Computed properties of HfSnPt2S8 (P2/m)

HfSnPt2S8 was built from HfSnPt2Se8 (P2/m; itself made from PtSe2 by substitution) by replacing Se by S.

The geometry is from r2SCAN+rVV10 (VASP, 450 eV cutoff) under symmetry constraints. Single-point runs followed with G0W0@PBEsol (VASP). Values from rev-vdW-DF2 (VASP) follow a separate relaxation.

Computing times, on virtual CPUs of a shared Intel Xeon server
Method | k-points | One run
r2SCAN+rVV10 (VASP) | 4×7×2 | not given
rev-vdW-DF2 (VASP) | 4×7×2 | not given
rSCAN (VASP) | 4×7×2 | not given
HSE06@PBE (GPAW) | 2×4×1 | 88 s on 2 CPUs
G0W0@PBEsol (VASP) | 2×3×1 | not given
One run is the wall time to compute the 12-atom cell from scratch, at fixed geometry with those k-points, plus any analysis of its bands, orbitals and charges, which differs between methods.

The G0W0@PBEsol k-mesh misses a band edge, which was reached by a step of 0.45 eV along the r2SCAN+rVV10 bands. Spin-orbit coupling is left out of the properties listed below, though the crystal holds Pt. The formation energy's elemental references include the S8 molecule.

The crystal is monoclinic (P2/m). Its primitive cell in POSCAR format:
HfSnPt2S8
1.0
6.1085 0 0.0178
0 3.6032 0
0.0304 0 11.3673
S Sn Hf Pt
8 1 1 2
Direct
0.8537 0.5 0.6185
0.148 0.5 0.8855
0.852 0.5 0.1145
0.1463 0.5 0.3815
0.3221 0 0.626
0.686 0 0.8747
0.314 0 0.1253
0.6779 0 0.374
0.5 0.5 0
0.5 0.5 0.5
0 0 0
0 0 0.5

Hf has 6 S at 2.54 to 2.55 Å; Sn has 6 S at 2.52 to 2.56 Å; Pt has 6 S at 2.39 to 2.44 Å.

Property | r2SCAN+rVV10 | G0W0@PBEsol | rev-vdW-DF2
Band gap (eV) | 1.07 | 1.67 | 0.70
Formation energy (eV/atom) | −0.834 | n/a | −0.763
Volume per atom (Å³) | 20.85 | n/a | 20.63
Harmonic-mean electron mass (m_e) | 0.475 | n/a | 0.458
Harmonic-mean hole mass (m_e) | n/a | n/a | 0.71

In r2SCAN+rVV10 the gap is indirect; the valence edge is mainly S p; the conduction edge is mainly Pt d and S p.